Relaxed structures: InNbO4

In InNbO4 at 2 GPa, every Nb atom was replaced by Sb or Ta. Each began in the structure of InNbO4, and the atoms and the lattice relaxed at 2 GPa within its symmetry.

InNbO4 (P-4m2), at 2 GPa, relaxed in PBEsol (Quantum ESPRESSO):
{"group": "P-4m2", "cell": {"a": 3.493, "c": 5.402}, "sites": [["In", "1c", 0.5, 0.5, 0.5], ["Nb", "1a", 0, 0, 0], ["O", "2g", 0, 0.5, 0.1601], ["O", "2g", 0, 0.5, 0.7078]]}

InSbO4 (P-4m2), at 2 GPa, relaxed in PBEsol (Quantum ESPRESSO):
{"group": "P-4m2", "cell": {"a": 3.541, "c": 5.394}, "sites": [["In", "1c", 0.5, 0.5, 0.5], ["O", "2g", 0, 0.5, 0.1767], ["O", "2g", 0, 0.5, 0.7087], ["Sb", "1a", 0, 0, 0]]}

InTaO4 (P-4m2), at 2 GPa, relaxed in PBEsol (Quantum ESPRESSO):
{"group": "P-4m2", "cell": {"a": 3.496, "c": 5.386}, "sites": [["In", "1c", 0.5, 0.5, 0.5], ["O", "2g", 0, 0.5, 0.1628], ["O", "2g", 0, 0.5, 0.7097], ["Ta", "1a", 0, 0, 0]]}
